Relaxed structures: Nb3In

In Nb3In, one Nb atom in 24 was replaced by Cr or Bi. All runs used one cell of 32 atoms, in which the atoms and the lattice relaxed.

Nb3In (Pm-3n), relaxed in PBEsol:
{"group": "Pm-3n", "cell": {"a": 5.26}, "sites": [["In", "2a", 0, 0, 0], ["Nb", "6d", 0, 0.25, 0.5]]}

Nb3In (Pm-3n), relaxed in HSE03:
{"group": "Pm-3n", "cell": {"a": 5.291}, "sites": [["In", "2a", 0, 0, 0], ["Nb", "6d", 0, 0.25, 0.5]]}

Cr substituting for Nb in Nb3In (Pm-3n), 1 in 24, spin-polarized, relaxed in PBEsol:
{"group": "I-4m2", "cell": {"a": 10.484, "c": 10.513}, "sites": [["Cr", "2d", 0, 0.5, 0.75], ["In", "8i", 0, 0.2496, 0.373], ["In", "8i", 0, 0.2545, 0.8737], ["Nb", "2a", 0, 0, 0], ["Nb", "2b", 0, 0, 0.5], ["Nb", "2c", 0, 0.5, 0.25], ["Nb", "4e", 0, 0, 0.2443], ["Nb", "4f", 0, 0.5, 0.0004], ["Nb", "16j", 0.1227, 0.2492, 0.6234], ["Nb", "16j", 0.1267, 0.2499, 0.1239]]}

Cr substituting for Nb in Nb3In (Pm-3n), 1 in 24, spin-polarized, relaxed in HSE03 (doubtful):
{"group": "I-4m2", "cell": {"a": 10.564, "c": 10.613}, "sites": [["Cr", "2d", 0, 0.5, 0.75], ["In", "8i", 0, 0.247, 0.369], ["In", "8i", 0, 0.2562, 0.8757], ["Nb", "2a", 0, 0, 0], ["Nb", "2b", 0, 0, 0.5], ["Nb", "2c", 0, 0.5, 0.25], ["Nb", "4e", 0, 0, 0.2368], ["Nb", "4f", 0, 0.5, 0.0147], ["Nb", "16j", 0.1194, 0.2469, 0.6197], ["Nb", "16j", 0.1315, 0.2494, 0.1229]]}

Bi substituting for Nb in Nb3In (Pm-3n), 1 in 24, relaxed in PBEsol:
{"group": "I-4m2", "cell": {"a": 10.588, "c": 10.562}, "sites": [["Bi", "2d", 0, 0.5, 0.75], ["In", "8i", 0, 0.2429, 0.879], ["In", "8i", 0, 0.2487, 0.3718], ["Nb", "2a", 0, 0, 0], ["Nb", "2b", 0, 0, 0.5], ["Nb", "2c", 0, 0.5, 0.25], ["Nb", "4e", 0, 0, 0.2473], ["Nb", "4f", 0, 0.5, 0.0153], ["Nb", "16j", 0.1258, 0.2454, 0.6195], ["Nb", "16j", 0.1277, 0.2511, 0.1234]]}

Bi substituting for Nb in Nb3In (Pm-3n), 1 in 24, relaxed in HSE06:
{"group": "I-4m2", "cell": {"a": 10.686, "c": 10.546}, "sites": [["Bi", "2d", 0, 0.5, 0.75], ["In", "8i", 0, 0.2429, 0.8801], ["In", "8i", 0, 0.2477, 0.3712], ["Nb", "2a", 0, 0, 0], ["Nb", "2b", 0, 0, 0.5], ["Nb", "2c", 0, 0.5, 0.25], ["Nb", "4e", 0, 0, 0.2458], ["Nb", "4f", 0, 0.5, 0.0181], ["Nb", "16j", 0.1263, 0.2444, 0.6186], ["Nb", "16j", 0.1309, 0.2515, 0.1235]]}

Bi substituting for Nb in Nb3In (Pm-3n), 1 in 24, relaxed in HSE03:
{"group": "I-4m2", "cell": {"a": 10.685, "c": 10.568}, "sites": [["Bi", "2d", 0, 0.5, 0.75], ["In", "8i", 0, 0.2428, 0.8796], ["In", "8i", 0, 0.248, 0.3712], ["Nb", "2a", 0, 0, 0], ["Nb", "2b", 0, 0, 0.5], ["Nb", "2c", 0, 0.5, 0.25], ["Nb", "4e", 0, 0, 0.2464], ["Nb", "4f", 0, 0.5, 0.0174], ["Nb", "16j", 0.1263, 0.2446, 0.6185], ["Nb", "16j", 0.1301, 0.2515, 0.1233]]}
